Tetragonal TiNbIn2 from first principles

TiNbIn2 was built from TiNbZn2 (P4/mmm) by replacing Zn by In.

How was it computed?
We optimised the atoms and lattice with plane-wave r2SCAN in our DFT code, keeping the symmetry. For comparison we relaxed it with PBEsol (our DFT code).

Computing times, on virtual CPUs of a shared AMD EPYC server
Method | k-points | One run
r2SCAN (our DFT code) | 10×10×10 | 47 s on 1 CPU
PBEsol (our DFT code) | 10×10×10 | 26 s on 1 CPU
r2SCAN-L (VASP) | 10×10×10 | not given
r2SCAN+D3(BJ) (our DFT code) | 10×10×10 | 26 s on 1 CPU
HSE06 (our DFT code) | 8×8×8 | 46 s on 4 CPUs
PBEsol+DMFT (w2dynamics) | 12×12×10 | not given
One run is the wall time to compute the 4-atom cell from scratch, at fixed geometry with those k-points, plus any analysis of its bands, orbitals and charges, which differs between methods. DMFT's k-points and times are for primitive cells, which can have fewer atoms, and one run covers its bands and all the iterations of its loop.

The plasma energy is the unscreened one, from the bands' slopes on the Fermi surface, which was sampled on a fine grid of its own, and not on the k-mesh. It is not the plasmon's energy, which is shifted by transitions between bands. Among metals that have been measured, Drude fits to optical data mostly come within 10% of such values for simple and noble metals. They are up to about 40% lower for transition metals and their compounds, and lower still for strongly correlated ones. The mean over directions is a root mean square. The resistivity is only the part that phonons cause in a perfect, ordered crystal, by the Boltzmann equation with harmonic phonons and no thermal expansion. In tests, half of 74 compounds measured 1.1 to 2 times r2SCAN's value, or 1.2 to 2.1 times PBEsol's, in part from their defects. A quarter measured more, carbides often several times as much, and a few about a third less than was computed. The mean over directions is the inverse of the mean conductivity, and is near a polycrystal's value.

Where are the atoms?
Tetragonal, P4/mmm (No. 123), with a = 4.159 Å, c = 4.417 Å
Ti 1a (0, 0, 0)
In 2e (0, 1/2, 1/2)
Nb 1c (1/2, 1/2, 0)

What is known of its stability?
At 0 K, r2SCAN finds no imaginary vibration in a supercell of 108 atoms.

What does the calculation predict?
Method | Formation energy (eV/atom) | Volume per atom (Å³) | Resistivity from phonons at 300 K (mean over directions), in μΩ cm | Drude plasma energy (mean over directions), in eV
r2SCAN | −0.170 | 19.10 | 16.1 | 4.25
PBEsol | −0.120 | 18.59 | 17.6 | 4.23

It has no band gap in r2SCAN, and the states at the Fermi level are mainly Ti d and Nb d. It has none in HSE06 either. Dynamical mean-field theory (PBEsol+DMFT in w2dynamics; U = 3 eV and J = 0.48 eV on Nb d; U = 3.7 eV and J = 0.57 eV on Ti d) describes the paramagnet at 600 K. Such results depend on U and J. The paramagnet is a Fermi liquid. It has a mass enhancement of 1.2 and no large unscreened d moment.